Monoclinic HfMn3Fe3SiGe5 from first principles

HfMn3Fe3SiGe5 was modelled from HfMn3Fe3Ge6 (P2; itself made from HfFe6Ge6 by substitution) by replacing 16.7% of the Ge by Si in an ordered pattern.

Method
The geometry is from PBEsol (420 eV cutoff) under symmetry constraints. Values from the machine-learned potential PET-OMat-S follow a separate relaxation.

Computing times, on virtual CPUs of a shared Intel Xeon (Granite Rapids) server
Method | k-points | One run
PBEsol | 7×4×7 | 2.2 min on 16 CPUs
PET-OMat-S | n/a | under 1 s on 1 CPU
One run is the wall time to compute the 13-atom cell from scratch, at fixed geometry with those k-points, plus any analysis of its bands, orbitals and charges, which differs between methods.

The formation energy's elemental references include antiferromagnetic fcc Mn. The spins were started parallel, and another order may lie lower. The k-mesh alone can make changes of about 3% in the density of states, so its trend here is hardly resolved.

Structure
The crystal is monoclinic, P2 (No. 3), with a = 4.941 Å, b = 7.959 Å, c = 4.960 Å, β = 119.5°. Its sites are Mn 1c (1/2, 0.752, 0), 1b (0, 0.250, 1/2), 1c (1/2, 0.249, 0); Fe 1b (0, 0.752, 1/2), 1d (1/2, 0.751, 1/2), 1d (1/2, 0.251, 1/2); Si 1a (0, 0.339, 0); Ge 2e (0.332, 0.001, 0.664), 2e (0.332, 0.500, 0.667), 1a (0, 0.655, 0); Hf 1a (0, 0.001, 0).

Stability
At 0 K, PET-OMat-S finds no imaginary vibration in a supercell of 52 atoms. Its PBEsol energy of mixing from HfMn3Fe3Ge6 and HfMn3Fe3Si6 in the P2 structure is +19 meV/atom.

Properties
Property | PBEsol | PET-OMat-S
Formation energy (eV/atom) | −0.363 | −0.292
Spin moment per atom (μB) | 0.72 | n/a
Volume per atom (Å³) | 13.06 | 13.74
Bulk modulus (GPa) | n/a | 136

It has no band gap in PBEsol, and the states at the Fermi level are mainly Fe d and Mn d.